Relaxed structures: VI2

In VI2, every I atom was replaced by Cl or Br. Each began in the structure of VI2, and the atoms and the lattice relaxed within its symmetry.

VI2 (P-3m1), spin-polarized, relaxed in LDA (CP2K):
{"group": "P-3m1", "cell": {"a": 4.012, "c": 6.424}, "sites": [["I", "2d", "1/3", "2/3", 0.2394], ["V", "1a", 0, 0, 0]]}

VCl2 (P-3m1), spin-polarized, not the ground state, relaxed in LDA (CP2K):
{"group": "P-3m1", "cell": {"a": 3.535, "c": 5.395}, "sites": [["Cl", "2d", "1/3", "2/3", 0.2418], ["V", "1a", 0, 0, 0]]}

VBr2 (P-3m1), held on the lattice of VI2, spin-polarized, relaxed in LDA (CP2K):
{"group": "P-3m1", "cell": {"a": 4.012, "c": 6.424}, "sites": [["Br", "2d", "1/3", "2/3", 0.2029], ["V", "1a", 0, 0, 0]]}
